BaCo3Ni2 (P6/mmm)

BaCo3Ni2 was derived from BaRh3Ni2 (P6/mmm) by replacing Rh by Co.

PBEsol: plane-wave DFT, gave the structure
PET-OMat-S: machine-learned potential, relaxed for itself
r2SCAN: meta-GGA DFT, relaxed for itself

Computing times, on virtual CPUs of a shared AMD EPYC server
Method | k-points | One run
PBEsol | 9×9×10 | 56 s on 1 CPU
r2SCAN | 9×9×10 | 68 s on 1 CPU
HSE06 | 7×7×8 | 4.3 min on 8 CPUs
PET-OMat-S | n/a | under 1 s on 1 CPU
PBEsol+DMFT (w2dynamics) | 12×10×10 | not given
One run is the wall time to compute the 6-atom cell from scratch, at fixed geometry with those k-points, plus any analysis of its bands, orbitals and charges, which differs between methods. DMFT's k-points and times are for primitive cells, which can have fewer atoms, and one run covers its bands and all the iterations of its loop.

A machine-learned potential finds that this structure, once disturbed, distorts and gains at least 7 meV per atom. The density of states is a broadened average over interpolated bands, and can be 20% or more from the value at the Fermi level itself. Bulk BaCo3Ni2 was computed with parallel spins. At its relaxed geometry under PBEsol, one antiparallel start ends about 60 meV per magnetic atom higher, and no other order was tried. A review of the runs doubts the volume per atom and formation energy from HSE06, as the cell may not be fully relaxed.

The crystal is hexagonal, P6/mmm (No. 191), with a = 5.046 Å, c = 3.956 Å. Its sites are Ni 2c (1/3, 2/3, 0); Co 3g (0, 1/2, 1/2); Ba 1a (0, 0, 0).

At 0 K, PBEsol finds no imaginary vibration at the zone centre, though r2SCAN finds it unstable against strain. In PBEsol it is unstable against its elements.

Property | Method and value
Formation energy (eV/atom) | PBEsol gives 0.293, PET-OMat-S gives 0.305, r2SCAN gives 0.298
Spin moment per atom (μB) | PBEsol gives 0.91, r2SCAN gives 1.04
Volume per atom (Å³) | PBEsol gives 14.54, PET-OMat-S gives 15.49, r2SCAN gives 15.57
Bulk modulus (GPa) | PBEsol gives 123, PET-OMat-S gives 82
Density of states at E_F (states/eV per atom) | PBEsol gives 1.42, r2SCAN gives 0.93
Shear modulus (GPa) | PBEsol gives 33, PET-OMat-S gives 18
Debye temperature from elasticity (K) | PBEsol gives 277, PET-OMat-S gives 208
Highest phonon at Γ (cm⁻¹) | PBEsol gives 246, PET-OMat-S gives 227, r2SCAN gives 250

It has no band gap in PBEsol, and the states at the Fermi level are mainly Co d and Ni d. Dynamical mean-field theory (PBEsol+DMFT in w2dynamics; U = 7.3 eV and J = 0.88 eV on Co d; U = 8.5 eV and J = 0.93 eV on Ni d) describes the paramagnet at 600 K. Such results depend on U and J. The paramagnet is a metal whose quasiparticles are damped, so its mass enhancement is rough. It has a mass enhancement of 3.3 and unscreened d moments of up to 1.2 μB.